Relaxed structures: CoPt3Cu4

In CoPt3Cu4, a fraction x of the Co atoms was replaced by Fe. Every composition used one cell of 16 atoms with 2 of these sites, and the atoms and the lattice relaxed.

CoPt3Cu4 (P-1), spin-polarized, relaxed in r2SCAN:
{"group": "P-1", "cell": {"a": 2.703, "b": 4.597, "c": 8.63, "alpha": 94.67, "beta": 99.01, "gamma": 90.02}, "sites": [["Co", "1a", 0, 0, 0], ["Cu", "2i", 0.1226, 0.3698, 0.2465], ["Cu", "2i", 0.3749, 0.1199, 0.7553], ["Pt", "1e", 0.5, 0.5, 0], ["Pt", "2i", 0.2501, 0.7498, 0.4997]]}

CoPt3Cu4 (P-1), spin-polarized, relaxed in PBEsol:
{"group": "P-1", "cell": {"a": 2.667, "b": 4.584, "c": 8.561, "alpha": 84.97, "beta": 81.1, "gamma": 89.98}, "sites": [["Co", "1a", 0, 0, 0], ["Cu", "2i", 0.1228, 0.3668, 0.7541], ["Cu", "2i", 0.3788, 0.1202, 0.2428], ["Pt", "1e", 0.5, 0.5, 0], ["Pt", "2i", 0.2493, 0.75, 0.5013]]}

CoPt3Cu4 (P-1), spin-polarized, relaxed in r2SCAN+rVV10:
{"group": "P-1", "cell": {"a": 2.692, "b": 4.579, "c": 8.591, "alpha": 85.37, "beta": 80.99, "gamma": 89.98}, "sites": [["Co", "1a", 0, 0, 0], ["Cu", "2i", 0.1239, 0.3698, 0.7534], ["Cu", "2i", 0.3803, 0.1196, 0.2445], ["Pt", "1e", 0.5, 0.5, 0], ["Pt", "2i", 0.2496, 0.7498, 0.5005]]}

FeCoPt6Cu8 (P-1), spin-polarized, relaxed in PBEsol:
{"group": "P-1", "cell": {"a": 5.308, "b": 5.31, "c": 8.581, "alpha": 90.22, "beta": 98.85, "gamma": 119.56}, "sites": [["Co", "1e", 0.5, 0.5, 0], ["Cu", "2i", 0.2456, 0.8774, 0.2468], ["Cu", "2i", 0.2504, 0.1297, 0.7561], ["Cu", "2i", 0.2516, 0.3725, 0.2436], ["Cu", "2i", 0.2552, 0.6214, 0.7546], ["Fe", "1a", 0, 0, 0], ["Pt", "1c", 0, 0.5, 0], ["Pt", "1d", 0.5, 0, 0], ["Pt", "2i", 0.0003, 0.7502, 0.5015], ["Pt", "2i", 0.4998, 0.7498, 0.4996]]}

FeCoPt6Cu8 (P-1), spin-polarized, relaxed in r2SCAN+rVV10:
{"group": "P-1", "cell": {"a": 5.314, "b": 5.316, "c": 8.614, "alpha": 90.41, "beta": 98.74, "gamma": 119.23}, "sites": [["Co", "1e", 0.5, 0.5, 0], ["Cu", "2i", 0.2461, 0.8771, 0.2472], ["Cu", "2i", 0.2506, 0.1293, 0.7549], ["Cu", "2i", 0.2512, 0.3726, 0.245], ["Cu", "2i", 0.2542, 0.6226, 0.7538], ["Fe", "1a", 0, 0, 0], ["Pt", "1c", 0, 0.5, 0], ["Pt", "1d", 0.5, 0, 0], ["Pt", "2i", 0.0002, 0.75, 0.5006], ["Pt", "2i", 0.4998, 0.75, 0.5]]}

FePt3Cu4 (P-1), spin-polarized, relaxed in r2SCAN:
{"group": "P-1", "cell": {"a": 2.71, "b": 4.598, "c": 8.667, "alpha": 85.23, "beta": 81.06, "gamma": 89.98}, "sites": [["Cu", "2i", 0.1234, 0.3682, 0.7532], ["Cu", "2i", 0.3766, 0.1223, 0.2464], ["Fe", "1a", 0, 0, 0], ["Pt", "1e", 0.5, 0.5, 0], ["Pt", "2i", 0.25, 0.7498, 0.5]]}

FePt3Cu4 (P-1), spin-polarized, relaxed in PBEsol:
{"group": "P-1", "cell": {"a": 2.679, "b": 4.587, "c": 8.598, "alpha": 85.11, "beta": 81.09, "gamma": 89.98}, "sites": [["Cu", "2i", 0.1232, 0.3678, 0.7536], ["Cu", "2i", 0.3776, 0.1214, 0.2448], ["Fe", "1a", 0, 0, 0], ["Pt", "1e", 0.5, 0.5, 0], ["Pt", "2i", 0.2497, 0.7499, 0.5006]]}

FePt3Cu4 (P-1), spin-polarized, relaxed in r2SCAN+rVV10:
{"group": "P-1", "cell": {"a": 2.699, "b": 4.582, "c": 8.627, "alpha": 85.25, "beta": 81.04, "gamma": 89.98}, "sites": [["Cu", "2i", 0.1235, 0.3682, 0.7531], ["Cu", "2i", 0.3767, 0.1221, 0.2462], ["Fe", "1a", 0, 0, 0], ["Pt", "1e", 0.5, 0.5, 0], ["Pt", "2i", 0.2499, 0.7498, 0.5002]]}
